Relaxed structures: Ga2Se3

In Ga2Se3, a fraction x of the Se atoms was replaced by Te. Every composition used one cell of 10 atoms with 6 of these sites, and the atoms and the lattice relaxed.

Ga2TeSe2 (P1), relaxed in PBEsol (GPAW):
10
Lattice="3.4692 -6.0117 -0.0424 3.3613 5.9504 -0.0024 -2.1667 0.0406 6.5337" pbc="T T T"
Ga 3.515 -5.032 0.009
Te 2.355 -2.72 0.618
Se 5.489 -1.01 0.722
Se 2.257 1.006 0.904
Ga 2.155 -2.932 3.234
Ga 2.295 4.847 3.226
Te 4.213 0.838 3.941
Se 1.05 2.838 3.996
Se 1.116 -0.985 4.131
Ga 1.004 3.012 6.465

Ga2Te2Se (Cc), relaxed in HSE06 (VASP):
{"group": "Cc", "cell": {"a": 7.073, "b": 12.476, "c": 7.188, "beta": 108.47}, "sites": [["Ga", "4a", 0.0384, 0.2538, 0.5047], ["Ga", "4a", 0.4869, 0.411, 0.497], ["Se", "4a", 0.1367, 0.4091, 0.3705], ["Te", "4a", 0.143, 0.2653, 0.8927], ["Te", "4a", 0.1652, 0.075, 0.3827]]}

Ga2Te2Se (Cc), relaxed in PBEsol (GPAW):
{"group": "Cc", "cell": {"a": 7.002, "b": 12.218, "c": 7.116, "beta": 109.04}, "sites": [["Ga", "4a", 0.0369, 0.2533, 0.5065], ["Ga", "4a", 0.4881, 0.4087, 0.4965], ["Se", "4a", 0.1302, 0.412, 0.3613], ["Te", "4a", 0.1391, 0.2745, 0.8968], ["Te", "4a", 0.1759, 0.0736, 0.3864]]}

Ga2Te2Se (Cc), relaxed in r2SCAN (VASP):
{"group": "Cc", "cell": {"a": 7.085, "b": 12.456, "c": 7.191, "beta": 108.55}, "sites": [["Ga", "4a", 0.0377, 0.2542, 0.5042], ["Ga", "4a", 0.4869, 0.4111, 0.4964], ["Se", "4a", 0.1368, 0.4101, 0.3712], ["Te", "4a", 0.143, 0.2659, 0.8928], ["Te", "4a", 0.1659, 0.0751, 0.3829]]}

Ga4Te5Se (P1), relaxed in PBEsol (GPAW):
10
Lattice="3.5153 -6.1735 -0.0659 3.5785 6.2094 0.0082 -2.2608 0.0287 6.7783" pbc="T T T"
Ga 3.525 -5.07 -0.048
Te 2.331 -2.787 0.643
Te 5.558 -0.889 0.705
Te 2.35 1.022 1.041
Ga 2.169 -3.021 3.285
Ga 2.506 5.104 3.389
Te 4.496 0.982 4.101
Te 1.207 2.881 4.109
Se 1.147 -1.081 4.245
Ga 1.097 3.162 6.74

Ga4Te5Se (P1), relaxed in r2SCAN (VASP):
10
Lattice="3.5623 -6.3024 -0.0318 3.6289 6.3405 0.0028 -2.2637 0.0066 6.8578" pbc="T T T"
Ga 3.578 -5.204 -0.021
Te 2.329 -2.955 0.71
Te 5.715 -0.926 0.764
Te 2.378 1.057 0.967
Ga 2.189 -3.083 3.375
Ga 2.564 5.232 3.429
Te 4.633 1.009 4.192
Te 1.198 3.045 4.175
Se 1.143 -1.15 4.27
Ga 1.14 3.194 6.828

Ga2Te3 (Cc), relaxed in HSE06 (VASP):
{"group": "Cc", "cell": {"a": 7.274, "b": 12.775, "c": 7.242, "beta": 108.77}, "sites": [["Ga", "4a", 0.0005, 0.0862, 0.0012], ["Ga", "4a", 0.031, 0.2495, 0.5053], ["Te", "4a", 0.13, 0.4156, 0.3607], ["Te", "4a", 0.1417, 0.2607, 0.8927], ["Te", "4a", 0.1669, 0.0773, 0.3878]]}

Ga2Te3 (Cc), relaxed in PBEsol (GPAW):
{"group": "Cc", "cell": {"a": 7.176, "b": 12.506, "c": 7.178, "beta": 109.08}, "sites": [["Ga", "4a", 0.4711, 0.251, 0.9938], ["Ga", "4a", 0.4981, 0.4121, 0.4983], ["Te", "4a", 0.3215, 0.4237, 0.1087], ["Te", "4a", 0.3638, 0.2306, 0.6045], ["Te", "4a", 0.3754, 0.0815, 0.1471]]}

Ga2Te3 (Cc), relaxed in r2SCAN (VASP):
{"group": "Cc", "cell": {"a": 7.29, "b": 12.784, "c": 7.259, "beta": 108.74}, "sites": [["Ga", "4a", 0.0011, 0.0861, 0.0017], ["Ga", "4a", 0.0299, 0.2494, 0.5043], ["Te", "4a", 0.1309, 0.4158, 0.3619], ["Te", "4a", 0.1411, 0.2608, 0.8919], ["Te", "4a", 0.1672, 0.0773, 0.3879]]}
